Relaxed structures: Ti4Co5Ni

In Ti4Co5Ni, every Co atom was replaced by Cu, Ru or Rh. Each began in the structure of Ti4Co5Ni, and the atoms and the lattice relaxed within its symmetry.

Ti4Cu5Ni (P4/mmm), spin-polarized, unstable to distortion according to a learned potential, relaxed in PBEsol:
{"group": "P4/mmm", "cell": {"a": 3.067, "c": 14.196}, "sites": [["Cu", "1b", 0, 0, 0.5], ["Cu", "2g", 0, 0, 0.0854], ["Cu", "2g", 0, 0, 0.2878], ["Ni", "1c", 0.5, 0.5, 0], ["Ti", "2h", 0.5, 0.5, 0.1847], ["Ti", "2h", 0.5, 0.5, 0.3944]]}

Ti4Rh5Ni (P4/mmm), spin-polarized, unstable to distortion according to a learned potential, relaxed in r2SCAN:
{"group": "P4/mmm", "cell": {"a": 3.142, "c": 14.429}, "sites": [["Ni", "1c", 0.5, 0.5, 0], ["Rh", "1b", 0, 0, 0.5], ["Rh", "2g", 0, 0, 0.094], ["Rh", "2g", 0, 0, 0.2945], ["Ti", "2h", 0.5, 0.5, 0.1808], ["Ti", "2h", 0.5, 0.5, 0.395]]}

Ti4Rh5Ni (P4/mmm), held on the lattice of Ti4Co5Ni, relaxed in PBEsol:
{"group": "P4/mmm", "cell": {"a": 2.982, "c": 13.627}, "sites": [["Ni", "1c", 0.5, 0.5, 0], ["Rh", "1b", 0, 0, 0.5], ["Rh", "2g", 0, 0, 0.0934], ["Rh", "2g", 0, 0, 0.2943], ["Ti", "2h", 0.5, 0.5, 0.1846], ["Ti", "2h", 0.5, 0.5, 0.3965]]}
